Computed properties of Co4Se3S5 (R3)

Co4Se3S5 was modelled from CoS2 (Pa-3) by replacing 37.5% of the S by Se in an ordered pattern.

Method
The geometry is from r2SCAN (VASP, 450 eV cutoff) under symmetry constraints. Values from PBEsol (VASP) and the machine-learned potential SevenNet-0 follow a separate relaxation.

Computing times, on virtual CPUs of a shared Intel Xeon server
Method | k-points | One run
r2SCAN (VASP) | 6×6×6 | 4.1 min on 4 CPUs
PBEsol (VASP) | 6×6×6 | 2.6 min on 1 CPU
SCAN (VASP) | 6×6×6 | 9.7 min on 2 CPUs
SevenNet-0 | n/a | under 1 s on 1 CPU
One run is the wall time to compute the 12-atom cell from scratch, at fixed geometry with those k-points, plus any analysis of its bands, orbitals and charges, which differs between methods.

The properties listed below are for a state with no moment on Co. The formation energy's elemental references include the S8 molecule. The density of states is a broadened average over interpolated bands, and can be 20% or more from the value at the Fermi level itself.

Structure
{"space_group": "R3 (No. 146, hexagonal axes)", "abc_angstrom": [7.87, 7.87, 9.74], "angles": [90, 90, 120], "sites": [["Se", "9b", 0.4151, 0.3323, 0.2071], ["S", "3a", 0, 0, 0.378], ["S", "9b", 0.2511, 0.0052, 0.1266], ["S", "3a", 0, 0, 0.6209], ["Co", "9b", 0.1558, 0.3299, 0.3307], ["Co", "3a", 0, 0, 0.0079]]}

Properties
Method | Formation energy (eV/atom) | Volume per atom (Å³) | Bulk modulus (GPa) | Density of states within 0.4 eV of E_F (states/eV per atom)
r2SCAN | −0.320 | 14.51 | n/a | 0.75
PBEsol | −0.446 | 13.97 | n/a | 0.73
SevenNet-0 | −0.305 | 14.84 | 108 | n/a

It has no band gap in r2SCAN, and the states at the Fermi level are mainly Co d. The hybrid HSE06 in the program VASP has no result, as it failed a test of convergence.

Stability
At 0 K, SevenNet-0 finds no imaginary vibration at the zone centre. Its r2SCAN energy of mixing from CoS2 and CoSe2 in the Pa-3 structure is +86 meV/atom.